Relaxed structures: VMoS2Se2

Biaxial strain was applied to VMoS2Se2 in the (0001) plane. Positive strain is tensile. The atoms and the rest of the lattice relaxed, so that the only stress is the imposed one.

VMoS2Se2 (P3m1), -0.75% biaxial strain in the (0001) plane, spin-polarized, relaxed in PBE+D3(BJ) (GPAW):
{"group": "P3m1", "cell": {"a": 3.19, "c": 12.17}, "sites": [["Mo", "1a", 0, 0, 0.7464], ["S", "1a", 0, 0, 0.1247], ["S", "1c", "2/3", "1/3", 0.6203], ["Se", "1a", 0, 0, 0.3788], ["Se", "1c", "2/3", "1/3", 0.8876], ["V", "1c", "2/3", "1/3", 0.2422]]}

VMoS2Se2 (P3m1), +0.75% biaxial strain in the (0001) plane, spin-polarized, relaxed in PBE+D3(BJ) (GPAW):
{"group": "P3m1", "cell": {"a": 3.238, "c": 12.091}, "sites": [["Mo", "1a", 0, 0, 0.7461], ["S", "1a", 0, 0, 0.1253], ["S", "1c", "2/3", "1/3", 0.6207], ["Se", "1a", 0, 0, 0.3787], ["Se", "1c", "2/3", "1/3", 0.8868], ["V", "1c", "2/3", "1/3", 0.2424]]}

VMoS2Se2 (P3m1), +1.5% biaxial strain in the (0001) plane, other dimensions held, spin-polarized, relaxed in PBE+D3(BJ) (GPAW):
{"group": "P3m1", "cell": {"a": 3.263, "c": 12.13}, "sites": [["Mo", "1a", 0, 0, 0.7462], ["S", "1a", 0, 0, 0.1261], ["S", "1c", "2/3", "1/3", 0.6217], ["Se", "1a", 0, 0, 0.3779], ["Se", "1c", "2/3", "1/3", 0.8858], ["V", "1c", "2/3", "1/3", 0.2423]]}
